Relaxed structures: RuRhGa2

In RuRhGa2, one Rh atom in 8 was replaced by Ag or Au. All runs used one cell of 32 atoms, in which the atoms and the lattice relaxed.

RuRhGa2 (P4/mmm), relaxed in r2SCAN:
{"group": "P4/mmm", "cell": {"a": 4.227, "c": 3.011}, "sites": [["Ga", "2e", 0, 0.5, 0.5], ["Rh", "1c", 0.5, 0.5, 0], ["Ru", "1a", 0, 0, 0]]}

Ag substituting for Rh in RuRhGa2 (P4/mmm), 1 in 8, relaxed in r2SCAN:
{"group": "I4/mmm", "cell": {"a": 8.455, "c": 12.161}, "sites": [["Ag", "2b", 0, 0, 0.5], ["Ga", "16n", 0, 0.2486, 0.1243], ["Ga", "16n", 0, 0.2565, 0.3711], ["Rh", "2a", 0, 0, 0], ["Rh", "4c", 0, 0.5, 0], ["Rh", "4d", 0, 0.5, 0.25], ["Rh", "4e", 0, 0, 0.2516], ["Ru", "8f", 0.25, 0.25, 0.25], ["Ru", "8h", 0.2465, 0.2465, 0.5]]}

Ag substituting for Rh in RuRhGa2 (P4/mmm), 1 in 8, relaxed in PBEsol:
{"group": "I4/mmm", "cell": {"a": 8.431, "c": 12.123}, "sites": [["Ag", "2b", 0, 0, 0.5], ["Ga", "16n", 0, 0.2487, 0.1243], ["Ga", "16n", 0, 0.256, 0.3713], ["Rh", "2a", 0, 0, 0], ["Rh", "4c", 0, 0.5, 0], ["Rh", "4d", 0, 0.5, 0.25], ["Rh", "4e", 0, 0, 0.2514], ["Ru", "8f", 0.25, 0.25, 0.25], ["Ru", "8h", 0.2465, 0.2465, 0.5]]}

Au substituting for Rh in RuRhGa2 (P4/mmm), 1 in 8, relaxed in r2SCAN:
{"group": "I4/mmm", "cell": {"a": 8.456, "c": 12.171}, "sites": [["Au", "2b", 0, 0, 0.5], ["Ga", "16n", 0, 0.2486, 0.1242], ["Ga", "16n", 0, 0.2567, 0.3708], ["Rh", "2a", 0, 0, 0], ["Rh", "4c", 0, 0.5, 0], ["Rh", "4d", 0, 0.5, 0.25], ["Rh", "4e", 0, 0, 0.2506], ["Ru", "8f", 0.25, 0.25, 0.25], ["Ru", "8h", 0.2464, 0.2464, 0.5]]}

Au substituting for Rh in RuRhGa2 (P4/mmm), 1 in 8, relaxed in PBEsol:
{"group": "I4/mmm", "cell": {"a": 8.432, "c": 12.134}, "sites": [["Au", "2b", 0, 0, 0.5], ["Ga", "16n", 0, 0.2487, 0.1242], ["Ga", "16n", 0, 0.2564, 0.371], ["Rh", "2a", 0, 0, 0], ["Rh", "4c", 0, 0.5, 0], ["Rh", "4d", 0, 0.5, 0.25], ["Rh", "4e", 0, 0, 0.2506], ["Ru", "8f", 0.25, 0.25, 0.25], ["Ru", "8h", 0.2464, 0.2464, 0.5]]}
